Crystal record: Zr2WGe2 (P4/mbm)

The starting structure is a calculated one from the Alexandria database (agm002980895).

We optimised the atoms and lattice with plane-wave r2SCAN in our DFT code, keeping the symmetry. For comparison we relaxed it with PBEsol (our DFT code) and the machine-learned potential PET-OMAD-S.

Computing times, on virtual CPUs of a shared AMD EPYC server
Method | k-points | One run
r2SCAN (our DFT code) | 5×5×9 | 52 s on 1 CPU
r2SCAN (VASP) | 5×5×9 | not given
PBEsol (our DFT code) | 5×5×9 | 29 s on 1 CPU
TASK (VASP) | 5×5×9 | not given
r2SCAN+SOC (our DFT code) | 5×5×9 | 76 s on 2 CPUs
HSE06 (our DFT code) | 5×5×9 | 98 s on 8 CPUs
PET-OMAD-S | n/a | under 1 s on 1 CPU
One run is the wall time to compute the 10-atom cell from scratch, at fixed geometry with those k-points, plus any analysis of its bands, orbitals and charges, which differs between methods.

The density of states is a broadened average over interpolated bands, and can be 20% or more from the value at the Fermi level itself.

Formation energy (eV/atom): r2SCAN gives −0.650, PBEsol gives −0.670, PET-OMAD-S gives −0.662
Volume per atom (Å³): r2SCAN gives 17.77, PBEsol gives 17.37, PET-OMAD-S gives 17.31
Bulk modulus (GPa): PBEsol gives 174, PET-OMAD-S gives 160
Density of states at E_F (states/eV per atom): r2SCAN gives 0.28, PBEsol gives 0.30
Shear modulus (GPa): PBEsol gives 103, PET-OMAD-S gives 92
Debye temperature from elasticity (K): PBEsol gives 414, PET-OMAD-S gives 392
Highest phonon at Γ (cm⁻¹): PBEsol gives 301, PET-OMAD-S gives 296

It has no band gap in r2SCAN, and the states at the Fermi level are mainly Zr d and W d. It has none in HSE06 either.

At 0 K, PBEsol finds no imaginary vibration at the zone centre.

{"space_group": "P4/mbm (No. 127)", "abc_angstrom": [6.816, 6.816, 3.824], "angles": [90, 90, 90], "sites": [["Ge", "4h", 0.132, 0.368, 0.5], ["Zr", "4g", 0.3268, 0.1732, 0], ["W", "2b", 0, 0, 0.5]]}